Computed properties of CdHg3BeSe5 (Imm2)

This crystal was modelled from CdHg3ZnSe5 (Imm2; itself made from CdHg4Se5 by substitution) by replacing Zn by Be.

Method
VASP relaxed the cell in r2SCAN, with PBE PAW potentials (Be, Se, Cd, Hg), a 450 eV cutoff, Gaussian smearing of 0.02 eV. That geometry also served for the hybrid HSE06 (VASP). A copy was also relaxed with PBEsol (VASP).

Computing times, on virtual CPUs of a shared Intel Xeon server
Method | k-points | One run
r2SCAN (VASP) | 6×6×6 | 4.9 min on 8 CPUs
PBEsol (VASP) | 6×6×6 | 3.5 min on 1 CPU
HSE06 (VASP) | 3×3×3 | 4.5 min on 16 CPUs
One run is the wall time to compute the 10-atom cell from scratch, at fixed geometry with those k-points, plus any analysis of its bands, orbitals and charges, which differs between methods.

Spin-orbit coupling is left out of the properties listed below, though the crystal holds Hg.

Structure
data_CdHg3BeSe5
_symmetry_space_group_name_H-M 'Imm2'
_symmetry_Int_Tables_number 44
_cell_length_a 4.161
_cell_length_b 4.161
_cell_length_c 30.781
_cell_angle_alpha 90
_cell_angle_beta 90
_cell_angle_gamma 90
loop_
_atom_site_label
_atom_site_fract_x
_atom_site_fract_y
_atom_site_fract_z
Be1 0 0 0.3003
Se1 0 0.5 0.2651
Se2 0.5 0 0.3354
Se3 0 0.5 0.4436
Se4 0 0.5 0.049
Se5 0.5 0 0.1568
Cd1 0 0 0.4963
Hg1 0 0 0.103
Hg2 0 0 0.7107
Hg3 0 0 0.8897

Be has 4 Se at 2.35 Å; Cd has 4 Se at 2.64 Å; Hg has 4 Se at 2.66 to 2.67 Å.

Properties
Property | Method and value
Band gap (eV) | r2SCAN gives 0.18, HSE06 gives 0.68, PBEsol gives 0.00
Formation energy (eV/atom) | r2SCAN gives −0.424, PBEsol gives −0.336
Volume per atom (Å³) | r2SCAN gives 26.65, PBEsol gives 26.08

The r2SCAN gap is so narrow that the bands may be crossed or inverted.

Stability
At 0 K, the machine-learned potential PET-MAD-S 1.6 finds no imaginary vibration in a supercell of 40 atoms.